Relaxed structures: AlF3

In AlF3, every F atom was replaced by H or Cl. Each began in the structure of AlF3, and the atoms and the lattice relaxed within its symmetry.

AlH3 (R-3c), relaxed in PBE (Quantum ESPRESSO):
{"group": "R-3c", "cell": {"a": 4.494, "c": 11.847}, "sites": [["Al", "6b", 0, 0, 0], ["H", "18e", 0, 0.3748, 0.75]]}

AlCl3 (R-3c), relaxed in PBE (Quantum ESPRESSO):
{"group": "R-3c", "cell": {"a": 6.043, "c": 16.087}, "sites": [["Al", "6b", 0, 0, 0], ["Cl", "18e", 0, 0.3576, 0.75]]}
